Ba2Ca2Fe2Al3 (P63/mmc)

The starting structure is that of Ba4Al5 (P63/mmc), with the Al on one of its sites replaced by Fe, and the Ba on one of its sites replaced by Ca.

Method
VASP relaxed the atoms and the lattice in PBE, with PBE PAW potentials (Al, Ca_pv, Fe_pv, Ba_sv_GW), a 520 eV cutoff, Gaussian smearing of 0.1 eV and 5×5×2 k-points along the computed cell's own vectors. The spins are collinear and spin–orbit coupling is left out, so no moment has an orbital part. An atom's moment is the part within a sphere round it, so the atoms' moments needn't add up to the cell's. In a test, such moments on V to Ni lay typically 0.2 to 0.4 μB from measured ordered moments. In a test, a search of spin orders like the one below ended with antiparallel spins for three in four known antiferromagnets, and with parallel ones for seven in eight ferromagnets.

Computing times, on virtual CPUs of a shared Intel Xeon server
Method | k-points | Work | Runs | Total CPU time
PBE (VASP) | 5×5×2 | 1 cell of 18 atoms, relaxed | 11 | 5.6 h
A total includes any relaxation, mostly from another method's geometry, and further runs for band edges, spin states, other properties or references, whose cells and meshes can differ.

The PBE formation energy is against the pure elements, each relaxed by the same method, and has no fitted corrections. In a test on known compounds, such values lay typically 0.05 eV per atom from measured enthalpies, and over 0.18 in one case of ten.

Structure
The crystal is hexagonal (P63/mmc). Its 18-atom cell in JSON:
{"lattice_angstrom": [[5.9068, 0.0, 0.0], [-2.9534, 5.1154, 0.0], [0.0, 0.0, 15.8327]], "species": ["Al", "Al", "Al", "Al", "Al", "Al", "Ca", "Ca", "Ca", "Ca", "Fe", "Fe", "Fe", "Fe", "Ba", "Ba", "Ba", "Ba"], "fractional": [[0.4989, 0.9979, 0.25], [0.5011, 0.4989, 0.75], [0.9979, 0.4989, 0.75], [0.0021, 0.5011, 0.25], [0.4989, 0.5011, 0.25], [0.5011, 0.0021, 0.75], [0.3333, 0.6667, 0.4361], [0.6667, 0.3333, 0.9361], [0.6667, 0.3333, 0.5639], [0.3333, 0.6667, 0.0639], [0.3333, 0.6667, 0.8667], [0.6667, 0.3333, 0.3667], [0.3333, 0.6667, 0.6333], [0.6667, 0.3333, 0.1333], [0.0, 0.0, 0.8726], [0.0, 0.0, 0.3726], [0.0, 0.0, 0.1274], [0.0, 0.0, 0.6274]]}

Spin moments in μB, in the same order of atoms:
PBE: 0.00 0.00 0.00 0.00 0.00 0.00 −0.03 −0.03 0.03 0.03 2.45 2.45 −2.45 −2.45 0.00 0.00 0.00 0.00

Results
Property | Method and value
Net spin moment of the 18-atom cell | PBE gives 0.00 μB
Formation energy | PBE gives 0.078 eV/atom
Volume | PBE gives 26.58 Å³ per atom

In PBE the state given has antiparallel spins that cancel, and no gap or one of under 0.1 eV. Its spins started with sizes of 3 μB on Fe. The crystal was first relaxed from a start with parallel spins, and two other patterns of signs were then tried at that geometry. The lower lay 20 meV per atom of Fe below the first state, so it was relaxed in its turn and is the one given. The first had parallel spins, with a net moment of 9.03 μB for this cell. An order that wasn't tried may lie lower. The relaxation kept the symmetry of the atoms and their starting spins. Any distortions of under 0.02 Å were then averaged out.

As the formation energy is positive, the crystal is unstable against its elements in this method.